Relaxed structures: Cu2HgSnS3Te

Shear strain was applied to Cu2HgSnS3Te between [001] and [010]. The strain is the decrease of the right angle between them, in hundredths of a radian. Indices refer to the conventional cell of the ordered crystal (Cm). Only the atoms relaxed in the strained cells.

Cu2HgSnS3Te (Cm), relaxed in PBEsol (VASP):
{"group": "Cm", "cell": {"a": 8.05, "b": 8.069, "c": 6.868, "beta": 125.02}, "sites": [["Cu", "4b", 0.4987, 0.2768, 0], ["Hg", "2a", 0.0108, 0.5, 0.5361], ["S", "2a", 0.1203, 0, 0.2427], ["S", "4b", 0.1548, 0.2408, 0.8063], ["Sn", "2a", 0.0329, 0, 0.5326], ["Te", "2a", 0.1186, 0.5, 0.2218]]}

Cu2HgSnS3Te (Cm), +1.8% shear strain between [001] and [010], relaxed in PBEsol (VASP):
8
Lattice="2.2706 -4.014 3.2987 2.3432 4.0555 3.2987 -6.8681 -0.0618 -0.0064" pbc="T T T"
S 0.237 -2.089 2.277
S 0.287 2.093 2.275
Te -3.584 -0.055 2.511
Hg -0.929 0.027 3.224
Cu 2.284 -2.218 3.309
Cu -4.527 2.188 3.299
S -1.142 -0.027 5.799
Sn 1.252 0.027 6.378

Cu2HgSnS3Te (Cm), +3.6% shear strain between [001] and [010], relaxed in PBEsol (VASP):
8
Lattice="2.2343 -3.9933 3.2986 2.3796 4.0762 3.2988 -6.8681 -0.1236 -0.0064" pbc="T T T"
S 0.211 -2.087 2.278
S 0.312 2.095 2.273
Te -3.581 -0.111 2.512
Hg -0.928 0.054 3.225
Cu 2.255 -2.203 3.312
Cu -4.498 2.141 3.297
S -1.142 -0.054 5.798
Sn 1.251 0.054 6.378

Cu2HgSnS3Te (Cm), +5.4% shear strain between [001] and [010], relaxed in PBEsol (VASP):
8
Lattice="2.1979 -3.9726 3.2986 2.4159 4.0969 3.2988 -6.8681 -0.1854 -0.0064" pbc="T T T"
S 0.184 -2.087 2.279
S 0.337 2.098 2.272
Te -3.577 -0.166 2.512
Hg -0.927 0.081 3.224
Cu 2.226 -2.187 3.315
Cu -4.471 2.096 3.296
S -1.143 -0.081 5.796
Sn 1.248 0.08 6.379
